SrCaGe4O10 (P1)

SrCaGe4O10 was built from CaGe2O5 (P-1) by replacing 50% of the Ca by Sr in an ordered pattern.

Method
Structure relaxed by PBEsol in the program VASP. Also run on that structure: G0W0@r2SCAN (VASP). Relaxed separately: the machine-learned potential MACE-MPA-0.

Computing times, on virtual CPUs of a shared Intel Xeon server
Method | k-points | One run
PBEsol (VASP) | 5×5×4 | 3.5 min on 4 CPUs
r2SCAN (VASP) | 5×5×4 | 2.9 min on 8 CPUs
TASK (VASP) | 5×5×4 | 16 min on 6 CPUs
HSE06 (VASP) | 3×3×2 | 6.7 min on 16 CPUs
DSH (VASP) | 3×3×2 | 6.5 min on 16 CPUs
G0W0@r2SCAN (VASP) | 3×3×2 | 16 min on 16 CPUs
evGW0@r2SCAN (VASP) | 2×2×2 | 11 min on 16 CPUs
MACE-MPA-0 | n/a | under 1 s on 1 CPU
One run is the wall time to compute the 16-atom cell from scratch, at fixed geometry with those k-points, plus any analysis of its bands, orbitals and charges, which differs between methods. One run of DSH (VASP) leaves out the run for its permittivity.

The G0W0@r2SCAN k-mesh misses a band edge, which was reached by a step of 0.09 eV along the PBEsol bands. Optical values are for the mean permittivity over polarisations, from direct transitions, broadened by 0.1 eV or more, and lack excitons, local fields and phonons. They have a k-mesh of their own (8×8×6), which can leave them a few per cent off. For G0W0@r2SCAN they come from the transitions of PBEsol, all moved by the difference between the direct gaps, which can jump by a few tenths of an eV where that gap changes its k-point or its bands. The onset of absorption is not the band gap. In tests on known crystals, it was typically 23% too low in PBEsol and 8% too low in r2SCAN.

Structure
The crystal is triclinic (P1). Its primitive cell in fractional coordinates:
a, b, c = 5.542, 5.559, 6.919 Å; α, β, γ = 103.86°, 103.2°, 106.65°
O 0.0617 0.9343 0.2487
O 0.9308 0.0722 0.7514
O 0.0812 0.6875 0.8885
O 0.896 0.2989 0.0944
O 0.2524 0.3711 0.5736
O 0.7673 0.6335 0.4283
O 0.3104 0.9127 0.606
O 0.7039 0.11 0.4112
O 0.3705 0.2287 0.0715
O 0.6243 0.7515 0.9278
Sr 0.3361 0.6684 0.245
Ca 0.668 0.3288 0.7533
Ge 0.9936 0.9957 0.9974
Ge 0.0044 0.006 0.5029
Ge 0.3104 0.6877 0.7479
Ge 0.689 0.313 0.2522

Properties
Property | PBEsol | G0W0@r2SCAN | MACE-MPA-0
Band gap (eV) | 2.55 | 5.03 | n/a
Formation energy (eV/atom) | −2.192 | n/a | −2.223
Volume per atom (Å³) | 11.74 | n/a | 12.20
Onset of strong absorption (10 per μm), in eV | 4.20 | 6.07 | n/a

In PBEsol the gap is nearly direct; the valence edge is mainly O p; the conduction edge is mainly Ge s, O s and O p. The self-consistent evGW0@r2SCAN in the program VASP gives a band gap of 5.26 eV.

Stability
At 0 K, MACE-MPA-0 finds no imaginary vibration in a supercell of 64 atoms. r2SCAN in the program VASP relaxes the crystal into a higher symmetry, or very nearly so.